Relaxed structures: Ga2Al2N3P

In Ga2Al2N3P, every P atom was replaced by As or Sb. Each began in the structure of Ga2Al2N3P, and the atoms and the lattice relaxed within its symmetry.

Ga2Al2N3P (Cm), relaxed in r2SCAN (our DFT code):
{"group": "Cm", "cell": {"a": 12.222, "b": 3.328, "c": 5.744, "beta": 116.65}, "sites": [["Al", "2a", 0.2719, 0, 0.5993], ["Al", "2a", 0.4798, 0, 0.1167], ["Ga", "2a", 0.0006, 0, 0.6922], ["Ga", "2a", 0.2477, 0.5, 0.0861], ["N", "2a", 0.0593, 0.5, 0.9025], ["N", "2a", 0.3061, 0, 0.966], ["N", "2a", 0.3188, 0.5, 0.496], ["P", "2a", 0.0659, 0, 0.3912]]}

Ga2Al2N3P (Cm), relaxed in PBEsol (our DFT code):
{"group": "Cm", "cell": {"a": 12.229, "b": 3.323, "c": 5.741, "beta": 116.59}, "sites": [["Al", "2a", 0.2725, 0, 0.5996], ["Al", "2a", 0.4789, 0, 0.1157], ["Ga", "2a", 0.0008, 0, 0.6927], ["Ga", "2a", 0.2475, 0.5, 0.0867], ["N", "2a", 0.0596, 0.5, 0.9026], ["N", "2a", 0.3051, 0, 0.966], ["N", "2a", 0.3191, 0.5, 0.4953], ["P", "2a", 0.0665, 0, 0.3915]]}

Ga2Al2N3P (Cm), relaxed in SOGGA (VASP):
{"group": "Cm", "cell": {"a": 12.196, "b": 3.315, "c": 5.725, "beta": 116.53}, "sites": [["Al", "2a", 0.2729, 0, 0.5999], ["Al", "2a", 0.4783, 0, 0.115], ["Ga", "2a", 0.0011, 0, 0.693], ["Ga", "2a", 0.2473, 0.5, 0.0871], ["N", "2a", 0.0596, 0.5, 0.9022], ["N", "2a", 0.3045, 0, 0.9661], ["N", "2a", 0.3195, 0.5, 0.4951], ["P", "2a", 0.0668, 0, 0.3915]]}

Ga2Al2N3P (Cm), relaxed in HSE06 (our DFT code):
{"group": "Cm", "cell": {"a": 12.21, "b": 3.327, "c": 5.741, "beta": 116.69}, "sites": [["Al", "2a", 0.2722, 0, 0.5997], ["Al", "2a", 0.4796, 0, 0.1162], ["Ga", "2a", 0.0006, 0, 0.6928], ["Ga", "2a", 0.2479, 0.5, 0.0865], ["N", "2a", 0.0593, 0.5, 0.9024], ["N", "2a", 0.3058, 0, 0.9662], ["N", "2a", 0.3188, 0.5, 0.4956], ["P", "2a", 0.0659, 0, 0.3907]]}

Ga2Al2N3P (Cm), relaxed in HSE03+SOC (our DFT code):
{"group": "Cm", "cell": {"a": 12.218, "b": 3.329, "c": 5.744, "beta": 116.69}, "sites": [["Al", "2a", 0.0204, 0.5, 0.8838], ["Al", "2a", 0.2279, 0.5, 0.4003], ["Ga", "2a", 0.2521, 0, 0.9135], ["Ga", "2a", 0.4994, 0.5, 0.3073], ["N", "2a", 0.1813, 0, 0.5043], ["N", "2a", 0.1941, 0.5, 0.0339], ["N", "2a", 0.4407, 0, 0.0976], ["P", "2a", 0.4341, 0.5, 0.6093]]}

Ga2Al2N3P (Cm), relaxed in LDA (CP2K):
{"group": "Cm", "cell": {"a": 12.145, "b": 3.298, "c": 5.695, "beta": 116.57}, "sites": [["Al", "2a", 0.2718, 0, 0.5992], ["Al", "2a", 0.4792, 0, 0.1161], ["Ga", "2a", 0.0006, 0, 0.6924], ["Ga", "2a", 0.2477, 0.5, 0.0869], ["N", "2a", 0.0597, 0.5, 0.9036], ["N", "2a", 0.3059, 0, 0.9658], ["N", "2a", 0.3187, 0.5, 0.4953], ["P", "2a", 0.0662, 0, 0.3906]]}

Ga2Al2N3As (Cm), relaxed in r2SCAN (our DFT code):
{"group": "Cm", "cell": {"a": 12.357, "b": 3.35, "c": 5.819, "beta": 116.22}, "sites": [["Al", "2a", 0.0241, 0.5, 0.8922], ["Al", "2a", 0.2244, 0.5, 0.3981], ["As", "2a", 0.4326, 0.5, 0.6077], ["Ga", "2a", 0.2533, 0, 0.9159], ["Ga", "2a", 0.4999, 0.5, 0.3027], ["N", "2a", 0.1793, 0, 0.4998], ["N", "2a", 0.1951, 0.5, 0.0363], ["N", "2a", 0.4415, 0, 0.0972]]}

Ga2Al2N3As (Cm), relaxed in PBEsol (our DFT code):
{"group": "Cm", "cell": {"a": 12.422, "b": 3.322, "c": 5.839, "beta": 116.24}, "sites": [["Al", "2a", 0.2766, 0, 0.6022], ["Al", "2a", 0.4743, 0, 0.1044], ["As", "2a", 0.0685, 0, 0.3958], ["Ga", "2a", 0.2467, 0.5, 0.0844], ["Ga", "2a", 0.4997, 0.5, 0.6985], ["N", "2a", 0.0589, 0.5, 0.9044], ["N", "2a", 0.3042, 0, 0.9625], ["N", "2a", 0.3211, 0.5, 0.4979]]}

Ga2Al2N3As (Cm), relaxed in HSE06 (our DFT code):
{"group": "Cm", "cell": {"a": 12.316, "b": 3.362, "c": 5.8, "beta": 116.21}, "sites": [["Al", "2a", 0.2759, 0, 0.6022], ["Al", "2a", 0.4759, 0, 0.1083], ["As", "2a", 0.0674, 0, 0.3899], ["Ga", "2a", 0.0006, 0, 0.6977], ["Ga", "2a", 0.2468, 0.5, 0.0853], ["N", "2a", 0.0584, 0.5, 0.9019], ["N", "2a", 0.3044, 0, 0.9646], ["N", "2a", 0.3208, 0.5, 0.5001]]}

Ga2Al2N3As (Cm), relaxed in LDA (CP2K):
{"group": "Cm", "cell": {"a": 12.314, "b": 3.305, "c": 5.784, "beta": 116.18}, "sites": [["Al", "2a", 0.0253, 0.5, 0.8946], ["Al", "2a", 0.2241, 0.5, 0.3982], ["As", "2a", 0.4319, 0.5, 0.6066], ["Ga", "2a", 0.0001, 0, 0.3019], ["Ga", "2a", 0.2531, 0, 0.9146], ["N", "2a", 0.1793, 0, 0.5017], ["N", "2a", 0.1952, 0.5, 0.0374], ["N", "2a", 0.441, 0, 0.095]]}

Ga2Al2N3Sb (Cm), relaxed in r2SCAN (our DFT code):
{"group": "Cm", "cell": {"a": 11.642, "b": 3.286, "c": 6.498, "beta": 101.03}, "sites": [["Al", "2a", 0.2967, 0, 0.6716], ["Al", "2a", 0.4539, 0, 0.0724], ["Ga", "2a", 0.009, 0, 0.6937], ["Ga", "2a", 0.2098, 0.5, 0.0394], ["N", "2a", 0.0489, 0.5, 0.8624], ["N", "2a", 0.2921, 0, 0.9669], ["N", "2a", 0.3445, 0.5, 0.6087], ["Sb", "2a", 0.0951, 0, 0.3348]]}

Ga2Al2N3Sb (Cm), relaxed in PBEsol (our DFT code):
{"group": "Cm", "cell": {"a": 11.661, "b": 3.277, "c": 6.463, "beta": 100.86}, "sites": [["Al", "2a", 0.2963, 0, 0.671], ["Al", "2a", 0.453, 0, 0.074], ["Ga", "2a", 0.0094, 0, 0.6939], ["Ga", "2a", 0.2092, 0.5, 0.0405], ["N", "2a", 0.049, 0.5, 0.8633], ["N", "2a", 0.2913, 0, 0.9682], ["N", "2a", 0.345, 0.5, 0.6039], ["Sb", "2a", 0.0969, 0, 0.3353]]}

Ga2Al2N3Sb (Cm), relaxed in SOGGA (VASP):
{"group": "Cm", "cell": {"a": 11.631, "b": 3.266, "c": 6.431, "beta": 100.65}, "sites": [["Al", "2a", 0.2964, 0, 0.6705], ["Al", "2a", 0.4523, 0, 0.0749], ["Ga", "2a", 0.0096, 0, 0.6948], ["Ga", "2a", 0.2087, 0.5, 0.0413], ["N", "2a", 0.0491, 0.5, 0.8634], ["N", "2a", 0.2905, 0, 0.9685], ["N", "2a", 0.3454, 0.5, 0.601], ["Sb", "2a", 0.098, 0, 0.3356]]}

Ga2Al2N3Sb (Cm), relaxed in HSE06 (our DFT code):
{"group": "Cm", "cell": {"a": 11.692, "b": 3.257, "c": 6.53, "beta": 100.69}, "sites": [["Al", "2a", 0.298, 0, 0.6735], ["Al", "2a", 0.4521, 0, 0.0709], ["Ga", "2a", 0.0092, 0, 0.695], ["Ga", "2a", 0.209, 0.5, 0.0379], ["N", "2a", 0.0485, 0.5, 0.8643], ["N", "2a", 0.2916, 0, 0.9663], ["N", "2a", 0.3456, 0.5, 0.6069], ["Sb", "2a", 0.0959, 0, 0.3351]]}

Ga2Al2N3Sb (Cm), relaxed in HSE03+SOC (our DFT code):
{"group": "Cm", "cell": {"a": 11.709, "b": 3.258, "c": 6.539, "beta": 100.73}, "sites": [["Al", "2a", 0.2977, 0, 0.6732], ["Al", "2a", 0.4522, 0, 0.0706], ["Ga", "2a", 0.0091, 0, 0.6951], ["Ga", "2a", 0.209, 0.5, 0.0368], ["N", "2a", 0.0486, 0.5, 0.8646], ["N", "2a", 0.2917, 0, 0.9663], ["N", "2a", 0.3456, 0.5, 0.6075], ["Sb", "2a", 0.096, 0, 0.3359]]}

Ga2Al2N3Sb (Cm), relaxed in LDA (CP2K):
{"group": "Cm", "cell": {"a": 11.587, "b": 3.257, "c": 6.397, "beta": 101.0}, "sites": [["Al", "2a", 0.2966, 0, 0.6702], ["Al", "2a", 0.4534, 0, 0.0746], ["Ga", "2a", 0.009, 0, 0.6926], ["Ga", "2a", 0.21, 0.5, 0.0422], ["N", "2a", 0.0488, 0.5, 0.8638], ["N", "2a", 0.2921, 0, 0.9678], ["N", "2a", 0.3439, 0.5, 0.6033], ["Sb", "2a", 0.0963, 0, 0.3355]]}
